Crystal record: Pt4Cu3Ag2 (Imm2)

Pt4Cu3Ag2 was modelled from Rh4Cu5 (I4/mmm) by replacing 40% of the Cu by Ag in an ordered pattern, then replacing Rh by Pt.

Method
VASP relaxed the cell in PBEsol, with PBE PAW potentials (Cu, Ag, Pt), a 500 eV cutoff, Gaussian smearing of 0.1 eV. That geometry also served for r2SCAN (VASP). A copy was also relaxed with the machine-learned potential PET-OMat-S.

Computing times, on virtual CPUs of a shared Intel Xeon server
Method | k-points | One run
PBEsol (VASP) | 9×9×9 | 3.3 min on 4 CPUs
r2SCAN (VASP) | 9×9×9 | 9.2 min on 8 CPUs
mBEEF (VASP) | 9×9×9 | 13 min on 8 CPUs
PET-OMat-S | n/a | under 1 s on 1 CPU
One run is the wall time to compute the 9-atom cell from scratch, at fixed geometry with those k-points, plus any analysis of its bands, orbitals and charges, which differs between methods.

The density of states is a broadened average over interpolated bands, and can be 20% or more from the value at the Fermi level itself.

Structure
The crystal is orthorhombic (Imm2). Its primitive cell in POSCAR format:
Pt4Cu3Ag2
1.0
-4.0759 4.0331 1.9509
4.0759 -4.0331 1.9509
4.0759 4.0331 -1.9509
Ag Cu Pt
2 3 4
Direct
0.9996 0 0.9996
0.6524 0 0.6524
0.9995 0.3338 0.3333
0.9995 0.6662 0.6658
0.3314 0 0.3314
0.3351 0.3232 0.6583
0.6737 0.6655 0.3392
0.3351 0.6768 0.0119
0.6737 0.3345 0.0081

Stability
At 0 K, PET-OMat-S finds no imaginary vibration in a supercell of 72 atoms.

Properties
Property | Method and value
Formation energy (eV/atom) | PBEsol gives 0.002, PET-OMat-S gives −0.021
Volume per atom (Å³) | PBEsol gives 14.25, PET-OMat-S gives 14.90
Bulk modulus (GPa) | PET-OMat-S gives 164
Density of states at E_F (states/eV per atom) | PBEsol gives 0.75, r2SCAN gives 0.67

It has no band gap in PBEsol, and the states at the Fermi level are mainly Pt d.